Relaxed structures: Ti3Cu

In Ti3Cu, every Cu atom was replaced by Pd or Au. Each began in the structure of Ti3Cu, and the atoms and the lattice relaxed within its symmetry.

Ti3Cu (I4/mmm), relaxed in PBEsol (our DFT code):
{"group": "I4/mmm", "cell": {"a": 3.819, "c": 8.254}, "sites": [["Cu", "2b", 0, 0, 0.5], ["Ti", "2a", 0, 0, 0], ["Ti", "4d", 0, 0.5, 0.25]]}

Ti3Cu (I4/mmm), relaxed in rev-vdW-DF2 (Quantum ESPRESSO):
{"group": "I4/mmm", "cell": {"a": 3.838, "c": 8.304}, "sites": [["Cu", "2b", 0, 0, 0.5], ["Ti", "2a", 0, 0, 0], ["Ti", "4d", 0, 0.5, 0.25]]}

Ti3Cu (I4/mmm), relaxed in OFR2 (VASP):
{"group": "I4/mmm", "cell": {"a": 3.833, "c": 8.326}, "sites": [["Cu", "2b", 0, 0, 0.5], ["Ti", "2a", 0, 0, 0], ["Ti", "4d", 0, 0.5, 0.25]]}

Ti3Cu (I4/mmm), relaxed in TPSS (VASP):
{"group": "I4/mmm", "cell": {"a": 3.838, "c": 8.26}, "sites": [["Cu", "2b", 0, 0, 0.5], ["Ti", "2a", 0, 0, 0], ["Ti", "4d", 0, 0.5, 0.25]]}

Ti3Pd (I4/mmm), unstable to distortion according to a learned potential, relaxed in r2SCAN (our DFT code):
{"group": "I4/mmm", "cell": {"a": 3.811, "c": 8.919}, "sites": [["Pd", "2b", 0, 0, 0.5], ["Ti", "2a", 0, 0, 0], ["Ti", "4d", 0, 0.5, 0.25]]}

Ti3Pd (I4/mmm), unstable to distortion according to a learned potential, relaxed in PBEsol (our DFT code):
{"group": "I4/mmm", "cell": {"a": 3.782, "c": 8.813}, "sites": [["Pd", "2b", 0, 0, 0.5], ["Ti", "2a", 0, 0, 0], ["Ti", "4d", 0, 0.5, 0.25]]}

Ti3Pd (I4/mmm), unstable to distortion according to a learned potential, relaxed in rev-vdW-DF2 (Quantum ESPRESSO):
{"group": "I4/mmm", "cell": {"a": 3.802, "c": 8.878}, "sites": [["Pd", "2b", 0, 0, 0.5], ["Ti", "2a", 0, 0, 0], ["Ti", "4d", 0, 0.5, 0.25]]}

Ti3Pd (I4/mmm), unstable to distortion according to a learned potential, relaxed in OFR2 (VASP):
{"group": "I4/mmm", "cell": {"a": 3.797, "c": 8.846}, "sites": [["Pd", "2b", 0, 0, 0.5], ["Ti", "2a", 0, 0, 0], ["Ti", "4d", 0, 0.5, 0.25]]}

Ti3Pd (I4/mmm), unstable to distortion according to a learned potential, relaxed in TPSS (VASP):
{"group": "I4/mmm", "cell": {"a": 3.803, "c": 8.836}, "sites": [["Pd", "2b", 0, 0, 0.5], ["Ti", "2a", 0, 0, 0], ["Ti", "4d", 0, 0.5, 0.25]]}

Ti3Au (I4/mmm), relaxed in r2SCAN (our DFT code):
{"group": "I4/mmm", "cell": {"a": 3.917, "c": 8.693}, "sites": [["Au", "2b", 0, 0, 0.5], ["Ti", "2a", 0, 0, 0], ["Ti", "4d", 0, 0.5, 0.25]]}

Ti3Au (I4/mmm), relaxed in PBEsol (our DFT code):
{"group": "I4/mmm", "cell": {"a": 3.889, "c": 8.59}, "sites": [["Au", "2b", 0, 0, 0.5], ["Ti", "2a", 0, 0, 0], ["Ti", "4d", 0, 0.5, 0.25]]}

Ti3Au (I4/mmm), relaxed in rev-vdW-DF2 (Quantum ESPRESSO):
{"group": "I4/mmm", "cell": {"a": 3.911, "c": 8.649}, "sites": [["Au", "2b", 0, 0, 0.5], ["Ti", "2a", 0, 0, 0], ["Ti", "4d", 0, 0.5, 0.25]]}

Ti3Au (I4/mmm), relaxed in OFR2 (VASP):
{"group": "I4/mmm", "cell": {"a": 3.899, "c": 8.636}, "sites": [["Au", "2b", 0, 0, 0.5], ["Ti", "2a", 0, 0, 0], ["Ti", "4d", 0, 0.5, 0.25]]}

Ti3Au (I4/mmm), relaxed in TPSS (VASP):
{"group": "I4/mmm", "cell": {"a": 3.91, "c": 8.63}, "sites": [["Au", "2b", 0, 0, 0.5], ["Ti", "2a", 0, 0, 0], ["Ti", "4d", 0, 0.5, 0.25]]}

Ti3Au (I4/mmm), held on the lattice of Ti3Cu, relaxed in r2SCAN (our DFT code):
{"group": "I4/mmm", "cell": {"a": 3.844, "c": 8.391}, "sites": [["Au", "2b", 0, 0, 0.5], ["Ti", "2a", 0, 0, 0], ["Ti", "4d", 0, 0.5, 0.25]]}

Ti3Au (I4/mmm), held on the lattice of Ti3Cu, relaxed in PBEsol (our DFT code):
{"group": "I4/mmm", "cell": {"a": 3.819, "c": 8.253}, "sites": [["Au", "2b", 0, 0, 0.5], ["Ti", "2a", 0, 0, 0], ["Ti", "4d", 0, 0.5, 0.25]]}

Ti3Au (I4/mmm), held on the lattice of Ti3Cu, relaxed in rev-vdW-DF2 (Quantum ESPRESSO):
{"group": "I4/mmm", "cell": {"a": 3.838, "c": 8.304}, "sites": [["Au", "2b", 0, 0, 0.5], ["Ti", "2a", 0, 0, 0], ["Ti", "4d", 0, 0.5, 0.25]]}

Ti3Au (I4/mmm), held on the lattice of Ti3Cu, relaxed in OFR2 (VASP):
{"group": "I4/mmm", "cell": {"a": 3.833, "c": 8.326}, "sites": [["Au", "2b", 0, 0, 0.5], ["Ti", "2a", 0, 0, 0], ["Ti", "4d", 0, 0.5, 0.25]]}

Ti3Au (I4/mmm), held on the lattice of Ti3Cu, relaxed in TPSS (VASP):
{"group": "I4/mmm", "cell": {"a": 3.838, "c": 8.261}, "sites": [["Au", "2b", 0, 0, 0.5], ["Ti", "2a", 0, 0, 0], ["Ti", "4d", 0, 0.5, 0.25]]}
